Relaxed structures: CsF

In CsF, a fraction x of the Cs atoms was replaced by Na. Every composition used one cell of 8 atoms with 4 of these sites, and the atoms and the lattice relaxed.

Cs3NaF4 (Pm-3m), unstable to distortion according to a learned potential, relaxed in PBE (Quantum ESPRESSO):
{"group": "Pm-3m", "cell": {"a": 5.919}, "sites": [["Cs", "3c", 0, 0.5, 0.5], ["F", "1b", 0.5, 0.5, 0.5], ["F", "3d", 0, 0, 0.5], ["Na", "1a", 0, 0, 0]]}

CsNaF2 (P4/mmm), relaxed in PBEsol (VASP):
{"group": "P4/mmm", "cell": {"a": 3.952, "c": 5.539}, "sites": [["Cs", "1d", 0.5, 0.5, 0.5], ["F", "1b", 0, 0, 0.5], ["F", "1c", 0.5, 0.5, 0], ["Na", "1a", 0, 0, 0]]}

CsNaF2 (P4/mmm), relaxed in PBE (Quantum ESPRESSO):
{"group": "P4/mmm", "cell": {"a": 4.027, "c": 5.631}, "sites": [["Cs", "1d", 0.5, 0.5, 0.5], ["F", "1b", 0, 0, 0.5], ["F", "1c", 0.5, 0.5, 0], ["Na", "1a", 0, 0, 0]]}

CsNa3F4 (Pm-3m), unstable to distortion according to a learned potential, relaxed in PBE (Quantum ESPRESSO):
{"group": "Pm-3m", "cell": {"a": 5.326}, "sites": [["Cs", "1b", 0.5, 0.5, 0.5], ["F", "1a", 0, 0, 0], ["F", "3c", 0, 0.5, 0.5], ["Na", "3d", 0, 0, 0.5]]}
